Relaxed structures: MgSe2O5

In MgSe2O5, one Se atom in 8 was replaced by S or In. All runs used one cell of 32 atoms, in which the atoms and the lattice relaxed.

MgSe2O5 (Pbcn), relaxed in PBEsol (VASP):
{"group": "Pbcn", "cell": {"a": 6.839, "b": 10.394, "c": 6.0}, "sites": [["Mg", "4c", 0, 0.4392, 0.25], ["O", "4c", 0, 0.0653, 0.25], ["O", "8d", 0.1552, 0.4334, 0.5478], ["O", "8d", 0.1948, 0.2914, 0.1645], ["Se", "8d", 0.1345, 0.1544, 0.0293]]}

S substituting for Se in MgSe2O5 (Pbcn), 1 in 8, relaxed in PBEsol (VASP):
32
Lattice="0.0214 0.0128 6.0068 6.7924 -0.0073 0.0241 -0.011 10.3579 0.0219" pbc="T T T"
Se 0.901 1.609 0.163
Se 2.496 6.787 0.163
O 2.34 0.696 0.297
O 1.061 5.866 0.268
O 1.316 3.022 0.991
O 2.077 8.2 0.952
O 6.761 0.67 1.483
Mg 0.001 4.56 1.501
O 3.408 5.85 1.517
Mg 3.337 9.72 1.538
O 5.452 3.013 2.047
O 4.701 8.209 2.018
O 4.426 0.667 2.735
O 5.752 5.885 2.745
Se 5.873 1.574 2.829
Se 4.303 6.777 2.83
Se 2.502 3.585 3.172
O 1.076 4.52 3.286
S 0.966 8.813 3.378
O 2.283 9.609 3.394
O 2.084 2.162 3.986
O 1.278 7.479 4.031
Mg 3.416 0.624 4.533
O 3.429 4.503 4.493
Mg 0.01 5.835 4.506
O 0.112 9.638 4.511
O 4.746 2.154 5.035
O 5.461 7.32 5.127
O 5.761 4.487 5.741
Se 4.323 3.578 5.837
O 4.504 9.687 5.767
Se 5.895 8.724 5.944

In substituting for Se in MgSe2O5 (Pbcn), 1 in 8, spin-polarized, relaxed in PBEsol (VASP):
32
Lattice="-0.0063 -0.0336 5.881 7.2088 0.1738 -0.0074 0.2647 10.4837 -0.0573" pbc="T T T"
O 2.574 0.661 0.303
Se 1.118 1.523 0.276
O 1.127 5.843 0.295
O 1.885 8.365 0.907
O 1.515 2.984 1.008
Mg 0.167 4.494 1.456
Mg 4.14 10.061 1.47
O 5.243 8.313 1.649
O 0.262 0.588 1.681
O 3.767 6.012 1.715
O 6.103 3.179 1.993
O 4.865 1.003 2.582
O 6.328 6.04 2.569
Se 4.879 6.951 2.578
Se 6.346 1.765 2.87
In 1.448 9.009 2.887
O 3.191 9.864 3.147
Se 2.719 3.701 3.19
O 1.259 4.576 3.254
O 6.968 9.831 3.886
O 2.31 2.276 3.996
O 1.412 7.365 4.287
Mg 3.684 0.761 4.364
Mg 7.214 5.944 4.406
O 3.649 4.655 4.512
O 5.774 7.503 4.708
O 5.001 2.322 4.966
Se 6.388 8.994 5.315
O 5.021 9.982 5.529
O 6.142 4.632 5.577
Se 4.676 3.768 5.774
Se 2.298 6.982 5.793
